Relaxed structures: SrMg8Zn4

One point defect at a time was put into SrMg8Zn4: Sr vacancy; N interstitial. The perfect cell has 52 atoms. Its lattice was held, and the atoms relaxed.

SrMg8Zn4 (I4/mmm), relaxed in r2SCAN:
{"group": "I4/mmm", "cell": {"a": 9.803, "c": 5.62}, "sites": [["Mg", "8i", 0, 0.3489, 0], ["Mg", "8j", 0, 0.2185, 0.5], ["Sr", "2a", 0, 0, 0], ["Zn", "8f", 0.25, 0.25, 0.25]]}

SrMg8Zn4 (I4/mmm), relaxed in PBEsol:
{"group": "I4/mmm", "cell": {"a": 9.756, "c": 5.6}, "sites": [["Mg", "8i", 0, 0.3481, 0], ["Mg", "8j", 0, 0.2179, 0.5], ["Sr", "2a", 0, 0, 0], ["Zn", "8f", 0.25, 0.25, 0.25]]}

A neutral Sr vacancy in SrMg8Zn4 (I4/mmm), 52-atom cell, relaxed in r2SCAN:
{"group": "I4/mmm", "cell": {"a": 13.863, "c": 11.241}, "sites": [["Mg", "8h", 0.1622, 0.1622, 0], ["Mg", "8h", 0.1783, 0.1783, 0.5], ["Mg", "16k", 0.1747, 0.3253, 0.25], ["Mg", "16l", 0.1089, 0.3898, 0], ["Mg", "16m", 0.1083, 0.1083, 0.2499], ["Sr", "2b", 0, 0, 0.5], ["Sr", "4d", 0, 0.5, 0.25], ["Zn", "16n", 0, 0.2492, 0.3773], ["Zn", "16n", 0, 0.2553, 0.1314]]}

A neutral Sr vacancy in SrMg8Zn4 (I4/mmm), 52-atom cell, relaxed in PBEsol:
{"group": "I4/mmm", "cell": {"a": 13.796, "c": 11.201}, "sites": [["Mg", "8h", 0.1604, 0.1604, 0], ["Mg", "8h", 0.1782, 0.1782, 0.5], ["Mg", "16k", 0.1743, 0.3257, 0.25], ["Mg", "16l", 0.1086, 0.3899, 0], ["Mg", "16m", 0.1081, 0.1081, 0.2506], ["Sr", "2b", 0, 0, 0.5], ["Sr", "4d", 0, 0.5, 0.25], ["Zn", "16n", 0, 0.2491, 0.3778], ["Zn", "16n", 0, 0.2556, 0.1322]]}

A neutral N interstitial in SrMg8Zn4 (I4/mmm), 52-atom cell, relaxed in r2SCAN:
{"group": "I4/mmm", "cell": {"a": 13.863, "c": 11.241}, "sites": [["Mg", "8h", 0.1051, 0.1051, 0], ["Mg", "8h", 0.1094, 0.1094, 0.5], ["Mg", "16k", 0.109, 0.391, 0.25], ["Mg", "16l", 0.1738, 0.3248, 0], ["Mg", "16m", 0.1746, 0.1746, 0.2488], ["N", "2a", 0, 0, 0], ["Sr", "4c", 0, 0.5, 0], ["Sr", "4e", 0, 0, 0.2362], ["Zn", "16n", 0, 0.2489, 0.3732], ["Zn", "16n", 0, 0.2544, 0.1232]]}

A neutral N interstitial in SrMg8Zn4 (I4/mmm), 52-atom cell, relaxed in PBEsol:
{"group": "I4/mmm", "cell": {"a": 13.796, "c": 11.201}, "sites": [["Mg", "8h", 0.1058, 0.1058, 0], ["Mg", "8h", 0.109, 0.109, 0.5], ["Mg", "16k", 0.1088, 0.3912, 0.25], ["Mg", "16l", 0.1737, 0.3256, 0], ["Mg", "16m", 0.1742, 0.1742, 0.2488], ["N", "2a", 0, 0, 0], ["Sr", "4c", 0, 0.5, 0], ["Sr", "4e", 0, 0, 0.2353], ["Zn", "16n", 0, 0.2489, 0.373], ["Zn", "16n", 0, 0.2543, 0.123]]}
